Relaxed structures: CSi3

In CSi3, a fraction x of the Si atoms was replaced by Ge. Every composition used one cell of 8 atoms with 6 of these sites, and the atoms and the lattice relaxed.

CSi3 (Pmmn), relaxed in BEEF-vdW (VASP):
{"group": "Pmmn", "origin": 2, "cell": {"a": 3.434, "b": 7.021, "c": 4.967}, "sites": [["C", "2b", 0.25, 0.75, 0.6502], ["Si", "2a", 0.25, 0.25, 0.5601], ["Si", "4e", 0.25, 0.5165, 0.849]]}

CSi2Ge (Pmn21), relaxed in r2SCAN (VASP):
{"group": "Pmn2_1", "cell": {"a": 3.455, "b": 5.026, "c": 7.085}, "sites": [["C", "2a", 0, 0.6438, 0.5046], ["Ge", "2a", 0, 0.8558, 0.2623], ["Si", "2a", 0, 0.5576, 0.9988], ["Si", "2a", 0, 0.8384, 0.7344]]}

CSi2Ge (Pmn21), relaxed in PBEsol (VASP):
{"group": "Pmn2_1", "cell": {"a": 3.402, "b": 5.059, "c": 7.089}, "sites": [["C", "2a", 0, 0.6458, 0.5041], ["Ge", "2a", 0, 0.8514, 0.2619], ["Si", "2a", 0, 0.5537, 0.9988], ["Si", "2a", 0, 0.8342, 0.7352]]}

CSi2Ge (Pmn21), relaxed in BEEF-vdW (VASP):
{"group": "Pmn2_1", "cell": {"a": 3.479, "b": 5.069, "c": 7.129}, "sites": [["C", "2a", 0, 0.6433, 0.5049], ["Ge", "2a", 0, 0.857, 0.2622], ["Si", "2a", 0, 0.5577, 0.9984], ["Si", "2a", 0, 0.8366, 0.7345]]}

CSiGe2 (Pmn21), relaxed in r2SCAN (VASP):
{"group": "Pmn2_1", "cell": {"a": 3.563, "b": 5.098, "c": 7.158}, "sites": [["C", "2a", 0, 0.6567, 0.4957], ["Ge", "2a", 0, 0.5634, 0.0013], ["Ge", "2a", 0, 0.8631, 0.7334], ["Si", "2a", 0, 0.8451, 0.2696]]}

CSiGe2 (Pmn21), relaxed in PBEsol (VASP):
{"group": "Pmn2_1", "cell": {"a": 3.548, "b": 5.095, "c": 7.152}, "sites": [["C", "2a", 0, 0.6565, 0.4962], ["Ge", "2a", 0, 0.5616, 0.0012], ["Ge", "2a", 0, 0.8619, 0.7332], ["Si", "2a", 0, 0.8441, 0.2694]]}

CSiGe2 (Pmn21), relaxed in BEEF-vdW (VASP):
{"group": "Pmn2_1", "cell": {"a": 3.611, "b": 5.16, "c": 7.231}, "sites": [["C", "2a", 0, 0.6585, 0.4954], ["Ge", "2a", 0, 0.5626, 0.0016], ["Ge", "2a", 0, 0.8651, 0.7329], ["Si", "2a", 0, 0.8445, 0.2701]]}

C2SiGe5 (Pm), relaxed in r2SCAN (VASP):
{"group": "Pm", "cell": {"a": 5.144, "b": 3.583, "c": 7.213, "beta": 90.13}, "sites": [["C", "1a", 0.6515, 0, 0.502], ["C", "1b", 0.3429, 0.5, 0.9937], ["Ge", "1a", 0.5604, 0, 0.9962], ["Ge", "1a", 0.8474, 0, 0.2654], ["Ge", "1a", 0.8626, 0, 0.7344], ["Ge", "1b", 0.1479, 0.5, 0.2333], ["Ge", "1b", 0.4363, 0.5, 0.505], ["Si", "1b", 0.151, 0.5, 0.7701]]}

C2SiGe5 (Pm), relaxed in PBEsol (VASP):
{"group": "Pm", "cell": {"a": 5.141, "b": 3.567, "c": 7.204, "beta": 90.12}, "sites": [["C", "1a", 0.6518, 0, 0.5019], ["C", "1b", 0.3429, 0.5, 0.9943], ["Ge", "1a", 0.5583, 0, 0.9959], ["Ge", "1a", 0.846, 0, 0.2654], ["Ge", "1a", 0.8614, 0, 0.734], ["Ge", "1b", 0.1495, 0.5, 0.2334], ["Ge", "1b", 0.4383, 0.5, 0.5052], ["Si", "1b", 0.1518, 0.5, 0.7699]]}

C2SiGe5 (Pm), relaxed in BEEF-vdW (VASP):
{"group": "Pm", "cell": {"a": 5.221, "b": 3.636, "c": 7.299, "beta": 90.16}, "sites": [["C", "1a", 0.6529, 0, 0.5029], ["C", "1b", 0.3409, 0.5, 0.9926], ["Ge", "1a", 0.559, 0, 0.9955], ["Ge", "1a", 0.8465, 0, 0.2661], ["Ge", "1a", 0.8647, 0, 0.7342], ["Ge", "1b", 0.1479, 0.5, 0.2325], ["Ge", "1b", 0.4371, 0.5, 0.5059], ["Si", "1b", 0.151, 0.5, 0.7704]]}

CGe3 (Pmmn), relaxed in PBEsol (VASP):
{"group": "Pmmn", "origin": 2, "cell": {"a": 3.587, "b": 7.255, "c": 5.188}, "sites": [["C", "2b", 0.25, 0.75, 0.6521], ["Ge", "2a", 0.25, 0.25, 0.5586], ["Ge", "4e", 0.25, 0.5159, 0.8503]]}

CGe3 (Pmmn), relaxed in BEEF-vdW (VASP):
{"group": "Pmmn", "origin": 2, "cell": {"a": 3.663, "b": 7.37, "c": 5.284}, "sites": [["C", "2b", 0.25, 0.75, 0.6532], ["Ge", "2a", 0.25, 0.25, 0.5594], ["Ge", "4e", 0.25, 0.5164, 0.8515]]}
